Relaxed structures: LiNbO3

Biaxial strain was applied to LiNbO3 in the (0001) plane. Positive strain is tensile. The atoms and the rest of the lattice relaxed, so that the only stress is the imposed one.

LiNbO3 (R-3c), -4.5% biaxial strain in the (0001) plane, relaxed in PBEsol (VASP):
{"group": "R-3c", "cell": {"a": 4.95, "c": 14.16}, "sites": [["Li", "6a", 0, 0, 0.25], ["Nb", "6b", 0, 0, 0], ["O", "18e", 0, 0.3707, 0.75]]}

LiNbO3 (R-3c), -4.5% biaxial strain in the (0001) plane, other dimensions held, relaxed in PBEsol (VASP):
{"group": "R-3c", "cell": {"a": 4.95, "c": 13.637}, "sites": [["Li", "6a", 0, 0, 0.25], ["Nb", "6b", 0, 0, 0], ["O", "18e", 0, 0.3656, 0.75]]}
